Relaxed structures: AuAl2

Films of AuAl2 with (311) faces were cut to different thicknesses. Each has the bulk's composition, and bare surfaces. The in-plane lattice was held at the bulk's, and all atoms relaxed.

AuAl2 (Fm-3m), relaxed in r2SCAN+SOC:
{"group": "Fm-3m", "cell": {"a": 5.996}, "sites": [["Al", "8c", 0.25, 0.25, 0.25], ["Au", "4a", 0, 0, 0]]}

The (311) surface of AuAl2 (Fm-3m), 5.4 Å film, relaxed in r2SCAN:
9
Lattice="7.3611 0 0 -1.2269 4.069 0 0 0 17.525" pbc="T T F"
Al 0.072 2.241 6.617
Au 2.447 2.957 7.082
Al 4.976 3.72 7.303
Al 3.722 1.122 8.19
Au 6.134 1.85 8.763
Al 1.185 2.577 9.335
Al 6.066 4.048 10.222
Au 2.461 0.742 10.444
Al 4.835 1.458 10.908

The (311) surface of AuAl2 (Fm-3m), 5.4 Å film, relaxed in PBEsol:
9
Lattice="7.3523 0 0 -1.2254 4.0641 0 0 0 17.525" pbc="T T F"
Al 0.079 2.241 6.616
Au 2.45 2.956 7.076
Al 4.969 3.715 7.305
Al 3.708 1.118 8.193
Au 6.127 1.847 8.763
Al 1.193 2.577 9.332
Al 6.06 4.044 10.22
Au 2.452 0.739 10.449
Al 4.822 1.454 10.909

The (311) surface of AuAl2 (Fm-3m), 5.4 Å film, relaxed in r2SCAN+SOC:
9
Lattice="7.3436 0 0 -1.2239 4.0593 0 0 0 17.525" pbc="T T F"
Al 0.08 2.238 6.629
Au 2.446 2.952 7.085
Al 4.959 3.709 7.314
Al 3.708 1.118 8.193
Au 6.12 1.845 8.763
Al 1.188 2.572 9.332
Al 6.056 4.04 10.211
Au 2.45 0.739 10.44
Al 4.816 1.452 10.896

The (311) surface of AuAl2 (Fm-3m), 9.1 Å film, relaxed in r2SCAN:
15
Lattice="7.3611 0 0 -1.2269 4.069 0 0 0 21.1451" pbc="T T F"
Al 0.068 2.24 6.6
Au 2.462 2.962 7.054
Al 4.973 3.719 7.302
Al 3.709 1.118 8.27
Au 6.134 1.85 8.787
Al 1.215 2.586 9.267
Al 6.119 4.064 10.096
Au 2.454 0.74 10.573
Al 4.923 1.484 11.049
Al 2.465 2.963 11.878
Au 4.907 3.699 12.358
Al 1.199 0.361 12.875
Al 6.068 1.83 13.843
Au 1.219 2.587 14.091
Al 3.613 3.309 14.545

The (311) surface of AuAl2 (Fm-3m), 9.1 Å film, relaxed in PBEsol:
15
Lattice="7.3523 0 0 -1.2254 4.0641 0 0 0 21.1451" pbc="T T F"
Al 0.077 2.24 6.593
Au 2.466 2.96 7.05
Al 4.967 3.714 7.286
Al 3.692 1.113 8.265
Au 6.122 1.846 8.785
Al 1.218 2.584 9.262
Al 6.112 4.06 10.096
Au 2.451 0.739 10.573
Al 4.917 1.482 11.049
Al 2.458 2.958 11.883
Au 4.906 3.696 12.36
Al 1.209 0.365 12.88
Al 6.062 1.828 13.859
Au 1.211 2.582 14.096
Al 3.599 3.302 14.552

The (311) surface of AuAl2 (Fm-3m), 9.1 Å film, relaxed in r2SCAN+SOC:
15
Lattice="7.3436 0 0 -1.2239 4.0593 0 0 0 21.1451" pbc="T T F"
Al 0.062 2.233 6.616
Au 2.448 2.952 7.064
Al 4.941 3.704 7.313
Al 3.694 1.114 8.271
Au 6.114 1.843 8.794
Al 1.208 2.578 9.266
Al 6.108 4.056 10.096
Au 2.448 0.738 10.573
Al 4.908 1.48 11.049
Al 2.464 2.957 11.879
Au 4.902 3.692 12.351
Al 1.201 0.362 12.875
Al 6.074 1.831 13.832
Au 1.224 2.583 14.081
Al 3.61 3.303 14.529

The (311) surface of AuAl2 (Fm-3m), 12.7 Å film, relaxed in r2SCAN:
21
Lattice="7.3611 0 0 -1.2269 4.069 0 0 0 24.7651" pbc="T T F"
Al 0.038 2.231 6.625
Au 2.438 2.954 7.04
Al 4.927 3.705 7.301
Al 3.685 1.111 8.259
Au 6.106 1.841 8.807
Al 1.205 2.583 9.265
Al 6.102 4.059 10.1
Au 2.44 0.736 10.558
Al 4.877 1.471 11.045
Al 2.453 2.959 11.929
Au 4.907 3.699 12.383
Al 1.227 0.37 12.836
Al 6.164 1.859 13.72
Au 1.241 2.594 14.207
Al 3.713 3.339 14.665
Al 2.476 0.747 15.5
Au 4.936 1.488 15.958
Al -0.004 2.218 16.506
Al 4.888 3.693 17.464
Au 1.243 0.375 17.725
Al 3.642 1.098 18.141

The (311) surface of AuAl2 (Fm-3m), 12.7 Å film, relaxed in PBEsol:
21
Lattice="7.3523 0 0 -1.2254 4.0641 0 0 0 24.7651" pbc="T T F"
Al 0.053 2.233 6.614
Au 2.444 2.954 7.041
Al 4.926 3.702 7.294
Al 3.674 1.108 8.259
Au 6.101 1.84 8.801
Al 1.208 2.581 9.262
Al 6.096 4.055 10.1
Au 2.44 0.736 10.562
Al 4.877 1.471 11.042
Al 2.45 2.956 11.93
Au 4.902 3.695 12.383
Al 1.226 0.37 12.835
Al 6.151 1.855 13.723
Au 1.236 2.59 14.203
Al 3.707 3.334 14.665
Al 2.468 0.744 15.503
Au 4.927 1.486 15.965
Al 0.003 2.218 16.507
Al 4.877 3.687 17.471
Au 1.232 0.372 17.725
Al 3.623 1.092 18.151

The (311) surface of AuAl2 (Fm-3m), 12.7 Å film, relaxed in r2SCAN+SOC:
21
Lattice="7.3436 0 0 -1.2239 4.0593 0 0 0 24.7651" pbc="T T F"
Al 0.057 2.231 6.64
Au 2.443 2.951 7.057
Al 4.919 3.697 7.325
Al 3.682 1.11 8.273
Au 6.101 1.84 8.808
Al 1.209 2.579 9.273
Al 6.093 4.051 10.11
Au 2.44 0.736 10.565
Al 4.87 1.468 11.041
Al 2.449 2.953 11.932
Au 4.896 3.69 12.383
Al 1.223 0.369 12.833
Al 6.146 1.853 13.724
Au 1.232 2.586 14.2
Al 3.699 3.329 14.655
Al 2.463 0.743 15.492
Au 4.914 1.482 15.957
Al -0.01 2.211 16.492
Al 4.872 3.683 17.44
Au 1.228 0.37 17.708
Al 3.615 1.09 18.125

The (311) surface of AuAl2 (Fm-3m), 16.3 Å film, relaxed in r2SCAN:
27
Lattice="7.3611 0 0 -1.2269 4.069 0 0 0 28.3851" pbc="T T F"
Al 0.021 2.226 6.618
Au 2.426 2.951 7.041
Al 4.926 3.705 7.305
Al 3.683 1.11 8.253
Au 6.096 1.838 8.807
Al 1.181 2.575 9.252
Al 6.085 4.054 10.105
Au 2.429 0.733 10.544
Al 4.863 1.466 11.041
Al 2.445 2.957 11.928
Au 4.89 3.694 12.389
Al 1.22 0.368 12.834
Al 6.137 1.85 13.728
Au 1.227 2.589 14.193
Al 3.678 3.328 14.657
Al 2.461 0.742 15.552
Au 4.924 1.485 15.996
Al 0.008 2.222 16.457
Al 4.951 3.712 17.344
Au 1.251 0.377 17.841
Al 3.73 1.125 18.28
Al 1.273 2.603 19.133
Au 3.719 3.341 19.578
Al 6.132 4.068 20.133
Al 4.889 1.474 21.08
Au 0.027 2.228 21.345
Al 2.432 2.953 21.767

The (311) surface of AuAl2 (Fm-3m), 16.3 Å film, relaxed in PBEsol:
27
Lattice="7.3523 0 0 -1.2254 4.0641 0 0 0 28.3851" pbc="T T F"
Al 0.025 2.224 6.612
Au 2.423 2.947 7.042
Al 4.914 3.698 7.299
Al 3.664 1.105 8.252
Au 6.082 1.834 8.806
Al 1.177 2.572 9.254
Al 6.076 4.049 10.105
Au 2.425 0.731 10.55
Al 4.858 1.465 11.043
Al 2.44 2.952 11.929
Au 4.884 3.689 12.39
Al 1.217 0.367 12.835
Al 6.129 1.848 13.728
Au 1.225 2.586 14.193
Al 3.675 3.325 14.657
Al 2.459 0.741 15.55
Au 4.919 1.483 15.995
Al 0.011 2.22 16.456
Al 4.945 3.708 17.343
Au 1.252 0.377 17.835
Al 3.728 1.124 18.28
Al 1.274 2.601 19.131
Au 3.721 3.339 19.58
Al 0.012 0.004 20.134
Al 4.889 1.474 21.086
Au 0.028 2.225 21.343
Al 2.426 2.948 21.773

The (311) surface of AuAl2 (Fm-3m), 16.3 Å film, relaxed in r2SCAN+SOC:
27
Lattice="7.3436 0 0 -1.2239 4.0593 0 0 0 28.3851" pbc="T T F"
Al 0.033 2.224 6.641
Au 2.427 2.946 7.063
Al 4.913 3.695 7.329
Al 3.675 1.108 8.271
Au 6.087 1.835 8.818
Al 1.187 2.572 9.271
Al 6.077 4.046 10.119
Au 2.427 0.732 10.558
Al 4.855 1.464 11.051
Al 2.442 2.95 11.934
Au 4.882 3.686 12.393
Al 1.217 0.367 12.839
Al 6.122 1.846 13.73
Au 1.224 2.583 14.193
Al 3.669 3.32 14.655
Al 2.455 0.74 15.546
Au 4.91 1.48 15.992
Al 0.006 2.216 16.452
Al 4.936 3.702 17.335
Au 1.244 0.375 17.827
Al 3.715 1.12 18.266
Al 1.261 2.594 19.114
Au 3.704 3.331 19.567
Al 6.117 4.058 20.114
Al 4.879 1.471 21.056
Au 0.021 2.22 21.322
Al 2.415 2.942 21.744
